Relaxed structures: Pb8S3SeTe4

In Pb8S3SeTe4, one Pb atom in 16 (next to 2 S, 1 Se and 3 Te) was replaced by Li, Ga or Cd. All runs used one cell of 32 atoms, in which the atoms and the lattice relaxed.

Pb8S3SeTe4 (R-3m), relaxed in r2SCAN+rVV10:
{"group": "R-3m", "cell": {"a": 8.829, "c": 21.561}, "sites": [["Pb", "6c", 0, 0, 0.2416], ["Pb", "18h", 0.0046, 0.5023, 0.7577], ["S", "9d", 0, 0.5, 0.5], ["Se", "3b", 0, 0, 0.5], ["Te", "3a", 0, 0, 0], ["Te", "9e", 0, 0.5, 0]]}

Pb8S3SeTe4 (R-3m), relaxed in HSE06:
{"group": "R-3m", "cell": {"a": 8.856, "c": 21.709}, "sites": [["Pb", "6c", 0, 0, 0.2419], ["Pb", "18h", 0.0045, 0.5023, 0.7575], ["S", "9d", 0, 0.5, 0.5], ["Se", "3b", 0, 0, 0.5], ["Te", "3a", 0, 0, 0], ["Te", "9e", 0, 0.5, 0]]}

Pb8S3SeTe4 (R-3m), relaxed in HSEsol:
{"group": "R-3m", "cell": {"a": 8.753, "c": 21.425}, "sites": [["Pb", "6c", 0, 0, 0.2417], ["Pb", "18h", 0.0046, 0.5023, 0.7576], ["S", "9d", 0, 0.5, 0.5], ["Se", "3b", 0, 0, 0.5], ["Te", "3a", 0, 0, 0], ["Te", "9e", 0, 0.5, 0]]}

Li substituting for Pb (next to 2 S, 1 Se and 3 Te) in Pb8S3SeTe4 (R-3m), 1 in 16, relaxed in r2SCAN:
32
Lattice="4.3923 -7.6114 -0.0171 8.7878 0.0019 -0.0171 -4.4223 -2.5223 14.4751" pbc="T T T"
Pb 4.398 -5.103 1.935
Pb 8.784 -5.072 1.947
Pb 6.618 -1.257 1.935
Pb 2.15 -1.241 1.991
S 6.59 -6.392 3.585
S 2.197 -6.344 3.604
S 0.043 -2.513 3.603
Se 4.411 -2.547 3.616
Pb 4.371 -7.599 5.23
Pb 8.789 -7.565 5.239
Pb 2.158 -3.831 5.257
Pb 6.605 -3.813 5.472
Te 2.192 -1.266 7.223
Te 2.191 -8.831 7.25
Te 0.116 -5.142 7.312
Te 4.348 -5.095 7.25
Pb 6.605 -6.312 9.148
Pb -0.019 -2.566 9.165
Pb 4.383 -2.531 9.172
Li 2.001 -6.231 9.558
Se 4.279 -7.546 10.739
S 0.058 -7.547 10.793
S 2.169 -3.89 10.793
S 6.577 -3.797 10.813
Pb 6.54 -8.852 12.443
Pb 2.125 -8.846 12.406
Pb -0.001 -5.075 12.414
Pb 4.328 -5.031 12.406
Te 4.386 -10.123 14.427
Te 2.177 -6.332 14.447
Te 6.564 -6.35 14.427
Te 4.356 -2.515 14.422

Li substituting for Pb (next to 2 S, 1 Se and 3 Te) in Pb8S3SeTe4 (R-3m), 1 in 16, relaxed in PBEsol:
32
Lattice="4.3323 -7.5058 -0.0145 8.6663 0.001 -0.0145 -4.3569 -2.4891 14.2852" pbc="T T T"
Pb 4.34 -5.039 1.925
Pb 8.659 -4.999 1.947
Pb 6.533 -1.239 1.925
Pb 2.13 -1.23 1.953
S 10.83 -6.252 3.53
S 6.5 -6.265 3.556
S 0.009 -2.498 3.571
Se 4.36 -2.518 3.578
Pb 4.314 -7.495 5.163
Pb 8.668 -7.464 5.171
Pb 2.132 -3.775 5.185
Pb 6.523 -3.766 5.407
Te 2.16 -1.247 7.123
Te 2.162 -8.665 7.178
Te 0.139 -5.085 7.229
Te 4.251 -5.046 7.178
Pb 6.521 -6.219 9.036
Pb -0.019 -2.539 9.051
Pb 4.328 -2.499 9.064
Li 2.015 -6.168 9.373
S 0.04 -7.458 10.643
Se 4.222 -7.442 10.583
S 2.145 -3.812 10.643
S 6.486 -3.745 10.678
Pb 6.471 -8.741 12.242
Pb 2.11 -8.731 12.255
Pb 0.002 -5.006 12.259
Pb 4.282 -4.968 12.255
Te 4.32 -9.988 14.242
Te 6.476 -6.254 14.242
Te 4.299 -2.482 14.233
Te 2.148 -6.245 14.253

Li substituting for Pb (next to 2 S, 1 Se and 3 Te) in Pb8S3SeTe4 (R-3m), 1 in 16, relaxed in r2SCAN+rVV10:
32
Lattice="4.3678 -7.564 -0.0149 8.7345 -0.0006 -0.0149 -4.3912 -2.507 14.3737" pbc="T T T"
Pb 4.376 -5.076 1.933
Pb 6.584 -1.252 1.933
Pb 8.73 -5.04 1.956
Pb 2.145 -1.238 1.964
S 6.551 -6.329 3.566
S 10.914 -6.301 3.557
S 0.022 -2.508 3.581
Se 4.386 -2.532 3.594
Pb 4.348 -7.553 5.207
Pb 8.742 -7.523 5.21
Pb 2.151 -3.809 5.225
Pb 6.571 -3.794 5.432
Te 2.179 -8.755 7.211
Te 4.305 -5.073 7.211
Te 2.177 -1.257 7.169
Te 0.123 -5.113 7.268
Pb 6.572 -6.274 9.093
Pb -0.015 -2.554 9.108
Pb 4.36 -2.517 9.125
Li 2.023 -6.21 9.444
S 0.053 -7.508 10.71
Se 4.249 -7.495 10.656
S 2.162 -3.856 10.71
S 6.535 -3.773 10.74
Pb 2.129 -8.797 12.332
Pb 6.519 -8.806 12.331
Pb 0.007 -5.046 12.337
Pb 4.316 -5.008 12.332
Te 4.36 -10.063 14.326
Te 8.696 -10.063 14.306
Te 2.165 -6.292 14.345
Te 6.528 -6.307 14.326

Li substituting for Pb (next to 2 S, 1 Se and 3 Te) in Pb8S3SeTe4 (R-3m), 1 in 16, relaxed in HSE06:
32
Lattice="4.3771 -7.5953 -0.0162 8.7663 0.007 -0.0162 -4.4114 -2.5213 14.4565" pbc="T T T"
Pb 4.377 -5.092 1.928
Pb 8.755 -5.055 1.95
Pb 6.599 -1.245 1.928
Pb 2.143 -1.238 1.989
S 6.58 -6.385 3.576
S 2.194 -6.335 3.593
S 0.054 -2.513 3.592
Se 4.403 -2.542 3.609
Pb 4.356 -7.583 5.227
Pb 8.757 -7.548 5.234
Pb 2.149 -3.816 5.25
Pb 6.582 -3.8 5.48
Te 2.186 -8.813 7.241
Te 4.337 -5.089 7.241
Te 2.19 -1.264 7.207
Te 0.123 -5.139 7.302
Pb 6.585 -6.29 9.131
Pb -0.026 -2.565 9.148
Pb 4.37 -2.523 9.16
Li 1.974 -6.208 9.586
Se 4.274 -7.536 10.726
S 0.058 -7.539 10.782
S 2.169 -3.884 10.782
S 6.564 -3.79 10.788
Pb 2.114 -8.822 12.391
Pb 6.515 -8.83 12.439
Pb -0.009 -5.063 12.405
Pb 4.308 -5.022 12.391
Te 4.374 -10.104 14.408
Te 2.172 -6.322 14.422
Te 6.548 -6.338 14.408
Te 4.35 -2.512 14.401

Ga substituting for Pb (next to 2 S, 1 Se and 3 Te) in Pb8S3SeTe4 (R-3m), 1 in 16, relaxed in r2SCAN:
32
Lattice="4.4207 -7.6723 -0.0391 8.8548 0.0077 -0.0391 -4.4935 -2.5257 14.4317" pbc="T T T"
Pb 4.409 -5.156 1.956
Pb 8.811 -5.087 1.97
Pb 2.125 -1.227 2.006
Pb 6.67 -1.24 1.956
S 6.633 -6.48 3.492
S 0.073 -2.512 3.531
S 2.234 -6.41 3.561
Se 4.463 -2.577 3.574
Pb 4.376 -7.646 5.207
Pb 8.812 -7.633 5.209
Pb 2.162 -3.823 5.248
Pb 6.626 -3.825 5.451
Te 4.403 -5.11 7.189
Te -2.228 -1.266 7.228
Te 2.208 -1.275 7.176
Te 0.164 -5.214 7.323
Pb 6.603 -6.305 9.117
Pb 4.408 -2.545 9.127
Pb -0.093 -2.573 9.156
Ga 1.956 -6.249 9.51
Se 4.154 -7.518 10.592
S 0.193 -7.498 10.667
S 2.156 -4.098 10.667
S 6.627 -3.826 10.708
Pb 2.107 -8.883 12.4
Pb 6.477 -8.859 12.425
Pb -0.084 -5.071 12.436
Pb 4.312 -5.063 12.4
Te 4.42 -10.164 14.312
Te 8.747 -10.17 14.27
Te 6.578 -6.426 14.312
Te 2.168 -6.372 14.381

Ga substituting for Pb (next to 2 S, 1 Se and 3 Te) in Pb8S3SeTe4 (R-3m), 1 in 16, relaxed in PBEsol:
32
Lattice="4.3506 -7.5532 -0.019 8.7166 0.0089 -0.019 -4.3919 -2.5057 14.2102" pbc="T T T"
Pb 4.366 -5.076 1.935
Pb 6.579 -1.242 1.935
Pb 8.687 -5.015 1.967
Pb 2.11 -1.218 1.964
S 2.181 -6.3 3.531
S 6.528 -6.327 3.5
S 0.027 -2.499 3.519
Se 4.391 -2.535 3.541
Pb 4.327 -7.54 5.142
Pb 8.707 -7.515 5.138
Pb 2.145 -3.792 5.157
Pb 6.523 -3.766 5.405
Te 2.175 -1.256 7.083
Te 2.16 -8.728 7.152
Te 0.142 -5.124 7.201
Te 4.272 -5.068 7.152
Pb 6.541 -6.245 9.004
Pb -0.037 -2.551 9.023
Pb 4.347 -2.51 9.037
Ga 2.003 -6.198 9.27
S 0.177 -7.415 10.513
Se 4.156 -7.441 10.489
S 2.144 -4.008 10.513
S 6.525 -3.767 10.6
Pb 2.111 -8.796 12.217
Pb 6.437 -8.758 12.192
Pb -0.036 -5.021 12.236
Pb 4.307 -4.993 12.217
Te 4.367 -10.028 14.129
Te 8.639 -10.029 14.105
Te 6.502 -6.33 14.129
Te 2.155 -6.286 14.183

Ga substituting for Pb (next to 2 S, 1 Se and 3 Te) in Pb8S3SeTe4 (R-3m), 1 in 16, relaxed in r2SCAN+rVV10:
32
Lattice="4.389 -7.6185 -0.0269 8.7923 0.0083 -0.0269 -4.4427 -2.5195 14.3047" pbc="T T T"
Pb 4.397 -5.118 1.942
Pb 6.631 -1.249 1.942
Pb 8.759 -5.057 1.97
Pb 2.122 -1.225 1.98
S 6.584 -6.412 3.495
S 0.052 -2.504 3.522
S 2.201 -6.355 3.55
Se 4.428 -2.556 3.556
Pb 4.359 -7.601 5.175
Pb 8.774 -7.579 5.169
Pb 2.158 -3.817 5.196
Pb 6.584 -3.801 5.422
Te 2.19 -1.264 7.127
Te 2.177 -8.845 7.166
Te 4.346 -5.09 7.166
Te 0.15 -5.171 7.257
Pb 6.578 -6.288 9.051
Pb -0.058 -2.561 9.078
Pb 4.384 -2.531 9.076
Ga 1.98 -6.227 9.384
Se 4.153 -7.482 10.531
S 0.195 -7.458 10.577
S 2.153 -4.067 10.577
S 6.576 -3.796 10.65
Pb 2.115 -8.854 12.293
Pb 6.463 -8.816 12.297
Pb -0.053 -5.054 12.324
Pb 4.322 -5.031 12.293
Te 4.401 -10.102 14.206
Te 8.7 -10.107 14.175
Te 6.546 -6.387 14.206
Te 2.163 -6.333 14.271

Ga substituting for Pb (next to 2 S, 1 Se and 3 Te) in Pb8S3SeTe4 (R-3m), 1 in 16, relaxed in HSE06:
32
Lattice="4.4031 -7.6499 -0.0383 8.8266 0.0118 -0.0383 -4.4791 -2.5218 14.4343" pbc="T T T"
Pb 4.392 -5.143 1.947
Pb 6.65 -1.233 1.947
Pb 8.786 -5.072 1.955
Pb 2.115 -1.221 2.019
S 6.603 -6.463 3.496
S 0.072 -2.498 3.534
S 2.227 -6.394 3.562
Se 4.455 -2.572 3.591
Pb 4.362 -7.626 5.192
Pb 8.778 -7.613 5.208
Pb 2.155 -3.807 5.246
Pb 6.602 -3.812 5.471
Te 2.179 -8.906 7.196
Te 4.378 -5.096 7.196
Te 2.199 -1.269 7.177
Te 0.189 -5.217 7.345
Pb 6.585 -6.28 9.106
Pb -0.096 -2.574 9.144
Pb 4.399 -2.54 9.107
Ga 1.95 -6.233 9.519
Se 4.121 -7.487 10.582
S 0.19 -7.48 10.676
S 2.149 -4.086 10.676
S 6.608 -3.815 10.707
Pb 2.098 -8.856 12.4
Pb -0.083 -5.06 12.432
Pb 4.295 -5.05 12.4
Pb 6.449 -8.831 12.455
Te 4.394 -10.137 14.323
Te 8.714 -10.139 14.276
Te 6.552 -6.399 14.323
Te 2.159 -6.354 14.383

Cd substituting for Pb (next to 2 S, 1 Se and 3 Te) in Pb8S3SeTe4 (R-3m), 1 in 16, relaxed in r2SCAN:
32
Lattice="4.4238 -7.6721 -0.0199 8.8561 0.0049 -0.0199 -4.462 -2.5419 14.421" pbc="T T T"
Pb 4.411 -5.142 1.938
Pb 6.659 -1.249 1.938
Pb 8.829 -5.097 1.96
Pb 2.13 -1.23 2.042
S 2.231 -6.406 3.585
S 6.653 -6.441 3.569
Se 4.461 -2.576 3.604
S 0.049 -2.547 3.589
Pb 4.382 -7.648 5.22
Pb 8.833 -7.62 5.219
Pb 2.16 -3.845 5.239
Pb 6.605 -3.813 5.385
Te 2.213 -8.906 7.234
Te 4.387 -5.14 7.234
Te 2.22 -1.282 7.19
Te 0.122 -5.189 7.295
Pb 6.638 -6.342 9.127
Pb -0.045 -2.582 9.147
Pb 4.399 -2.54 9.157
Cd 2.073 -6.315 9.322
S 0.137 -7.588 10.709
Se 4.257 -7.576 10.655
S 2.208 -4.001 10.709
S -2.21 -3.842 10.78
Pb 2.132 -8.908 12.371
Pb -0.023 -5.105 12.375
Pb 4.348 -5.069 12.371
Pb 6.559 -8.905 12.534
Te 2.199 -6.387 14.396
Te 6.622 -6.398 14.366
Te -0.004 -2.541 14.386
Te 4.392 -2.536 14.356

Cd substituting for Pb (next to 2 S, 1 Se and 3 Te) in Pb8S3SeTe4 (R-3m), 1 in 16, relaxed in PBEsol:
32
Lattice="4.3587 -7.5608 -0.0094 8.7272 0.0056 -0.0094 -4.3807 -2.5151 14.2243" pbc="T T T"
Pb 4.363 -5.073 1.929
Pb 6.575 -1.242 1.929
Pb 8.714 -5.031 1.953
Pb 2.124 -1.226 1.987
S 2.185 -6.306 3.541
S 6.545 -6.302 3.556
S 0.003 -2.523 3.565
Se 4.386 -2.532 3.565
Pb 4.339 -7.549 5.151
Pb 8.725 -7.517 5.158
Pb 2.146 -3.803 5.167
Pb 6.547 -3.78 5.304
Te 2.182 -1.26 7.098
Te 2.176 -8.735 7.172
Te 0.108 -5.107 7.193
Te 4.284 -5.083 7.172
Pb 6.566 -6.266 9.023
Pb -0.018 -2.559 9.033
Pb 4.359 -2.516 9.046
Cd 2.089 -6.251 9.153
Se 4.232 -7.488 10.549
S 0.116 -7.482 10.57
S 2.169 -3.925 10.57
S -2.186 -3.782 10.65
Pb 2.124 -8.808 12.22
Pb 0.002 -5.045 12.212
Pb 4.321 -5.002 12.22
Pb 6.501 -8.798 12.304
Te 2.171 -6.298 14.211
Te 6.53 -6.3 14.188
Te -0.006 -2.51 14.198
Te 4.338 -2.505 14.178

Cd substituting for Pb (next to 2 S, 1 Se and 3 Te) in Pb8S3SeTe4 (R-3m), 1 in 16, relaxed in r2SCAN+rVV10:
32
Lattice="4.3929 -7.6209 -0.0095 8.7964 0.006 -0.0095 -4.4155 -2.5354 14.3055" pbc="T T T"
Pb 4.394 -5.111 1.938
Pb 6.623 -1.25 1.938
Pb 8.784 -5.071 1.959
Pb 2.134 -1.232 2.002
S 2.201 -6.356 3.566
S 6.596 -6.366 3.571
Se 4.42 -2.552 3.584
S 0.014 -2.536 3.58
Pb 4.373 -7.609 5.19
Pb 8.793 -7.576 5.193
Pb 2.161 -3.833 5.202
Pb 6.592 -3.806 5.329
Te 2.2 -1.27 7.141
Te 2.193 -8.823 7.207
Te 0.1 -5.142 7.231
Te 4.334 -5.115 7.207
Pb 6.614 -6.316 9.076
Pb -0.019 -2.576 9.085
Pb 4.393 -2.536 9.098
Cd 2.106 -6.301 9.198
S 0.134 -7.533 10.629
Se 4.258 -7.543 10.609
S 2.188 -3.977 10.629
S 6.593 -3.807 10.697
Pb 2.139 -8.871 12.289
Pb 0.009 -5.09 12.278
Pb 4.349 -5.043 12.289
Pb 6.543 -8.862 12.4
Te 6.582 -6.356 14.269
Te 2.188 -6.348 14.295
Te 0 -2.528 14.278
Te 4.371 -2.523 14.258

Cd substituting for Pb (next to 2 S, 1 Se and 3 Te) in Pb8S3SeTe4 (R-3m), 1 in 16, relaxed in HSE06:
32
Lattice="4.4155 -7.6548 -0.0303 8.837 0.0035 -0.0303 -4.4688 -2.5255 14.4345" pbc="T T T"
Pb 4.396 -5.138 1.933
Pb 8.806 -5.084 1.946
Pb 6.647 -1.238 1.933
Pb 2.123 -1.225 2.046
S 6.642 -6.439 3.544
S 2.237 -6.397 3.564
Se 4.459 -2.574 3.597
S 0.06 -2.536 3.574
Pb 4.366 -7.626 5.215
Pb 8.8 -7.608 5.212
Pb 2.152 -3.82 5.243
Pb 6.576 -3.797 5.396
Te 2.206 -8.895 7.211
Te 4.384 -5.121 7.211
Te 2.214 -1.278 7.18
Te 0.143 -5.188 7.306
Pb 6.61 -6.308 9.113
Pb -0.069 -2.574 9.144
Pb 4.381 -2.529 9.147
Cd 2.021 -6.272 9.388
Se 4.222 -7.543 10.63
S 0.108 -7.58 10.723
S 2.197 -3.961 10.723
S -2.205 -3.833 10.77
Pb 2.114 -8.868 12.379
Pb -0.051 -5.076 12.399
Pb 4.315 -5.056 12.379
Pb 6.53 -8.876 12.546
Te 2.184 -6.367 14.389
Te 6.595 -6.375 14.362
Te -0.018 -2.527 14.392
Te 4.367 -2.522 14.351

Cd substituting for Pb (next to 2 S, 1 Se and 3 Te) in Pb8S3SeTe4 (R-3m), 1 in 16, relaxed in HSEsol:
32
Lattice="4.3561 -7.5577 -0.0141 8.7232 0.0064 -0.0141 -4.3864 -2.5102 14.2236" pbc="T T T"
Pb 4.357 -5.07 1.921
Pb 8.706 -5.027 1.942
Pb 6.57 -1.239 1.921
Pb 2.11 -1.218 1.998
S 2.185 -6.304 3.536
S 6.543 -6.32 3.535
S 0.022 -2.512 3.549
Se 4.39 -2.535 3.559
Pb 4.332 -7.544 5.155
Pb 8.715 -7.513 5.155
Pb 2.141 -3.798 5.17
Pb 6.525 -3.767 5.311
Te 2.181 -1.259 7.09
Te 2.175 -8.752 7.152
Te 0.115 -5.109 7.193
Te 4.3 -5.071 7.152
Pb 6.553 -6.257 9.009
Pb -0.028 -2.552 9.023
Pb 4.353 -2.513 9.035
Cd 2.058 -6.231 9.19
Se 4.209 -7.473 10.527
S 0.121 -7.476 10.568
S 2.167 -3.931 10.568
S 6.536 -3.774 10.621
Pb 2.114 -8.793 12.216
Pb -0.006 -5.039 12.213
Pb 4.305 -4.998 12.216
Pb 6.476 -8.781 12.339
Te 2.164 -6.292 14.201
Te 6.522 -6.301 14.178
Te -0.006 -2.504 14.192
Te 4.328 -2.499 14.167
